Computed properties of Cs3InP2 (Ibam)

Cs3InP2 was modelled from K3InP2 (Ibam) by replacing K by Cs.

Our DFT code relaxed the cell in r2SCAN, with our DFT code's soft PAW datasets, plane waves to 500 eV, Gaussian smearing of 0.02 eV. That geometry also served for the hybrid HSE06 (our DFT code). A copy was also relaxed with PBEsol (our DFT code) and the machine-learned potential MACE-MPA-0.

Computing times, on virtual CPUs of a shared AMD EPYC server
Method | k-points | One run
r2SCAN (our DFT code) | 5×5×5 | 1.7 min on 1 CPU
PBEsol (our DFT code) | 5×5×5 | 55 s on 1 CPU
r2SCAN+D4+SOC (our DFT code) | 5×5×5 | 72 s on 4 CPUs
HLE17 (VASP) | 5×5×5 | not given
HSE06 (our DFT code) | 3×3×3 | 50 s on 2 CPUs
sX-LDA (VASP) | 3×3×3 | not given
MACE-MPA-0 | n/a | under 1 s on 1 CPU
One run is the wall time to compute the 12-atom cell from scratch, at fixed geometry with those k-points, plus any analysis of its bands, orbitals and charges, which differs between methods.

The formation energy's elemental references include orthorhombic P.

data_Cs3InP2
_symmetry_space_group_name_H-M 'Ibam'
_symmetry_Int_Tables_number 72
_cell_length_a 8.328
_cell_length_b 15.607
_cell_length_c 7.084
_cell_angle_alpha 90
_cell_angle_beta 90
_cell_angle_gamma 90
loop_
_atom_site_label
_atom_site_fract_x
_atom_site_fract_y
_atom_site_fract_z
P1 0.1711 0.4113 0
Cs1 0 0 0.25
Cs2 0.2863 0.1783 0
In1 0 0.5 0.25

Band gap (eV): r2SCAN gives 0.98, HSE06 gives 1.30, PBEsol gives 0.72
Formation energy (eV/atom): r2SCAN gives −0.520, PBEsol gives −0.397, MACE-MPA-0 gives −0.359
Volume per atom (Å³): r2SCAN gives 38.36, PBEsol gives 36.55, MACE-MPA-0 gives 38.95
Bulk modulus (GPa): PBEsol gives 16, MACE-MPA-0 gives 14
Harmonic-mean electron mass (m_e): r2SCAN gives 0.238, PBEsol gives 0.203
Shear modulus (GPa): PBEsol gives 9, MACE-MPA-0 gives 7

In r2SCAN the gap is nearly direct; the valence edge is mainly P p; the conduction edge is mainly Cs s and P s.

At 0 K, r2SCAN finds no imaginary vibration at the zone centre.